Relaxed structures: Zn5S2SeTe2

The S and Se atoms of Zn5S2SeTe2 were arranged in different patterns on the sites that they share. All patterns used one cell of 20 atoms with 6 of these sites, and the atoms and the lattice relaxed.

Zn5S2SeTe2 (F222), relaxed in PBE (VASP):
{"group": "F222", "cell": {"a": 5.816, "b": 5.818, "c": 28.815}, "sites": [["S", "8h", 0.25, 0.25, 0.1575], ["Se", "4d", 0.25, 0.25, 0.75], ["Te", "8h", 0.25, 0.25, 0.5566], ["Zn", "4a", 0, 0, 0], ["Zn", "8g", 0, 0, 0.2013], ["Zn", "8g", 0, 0, 0.3866]]}
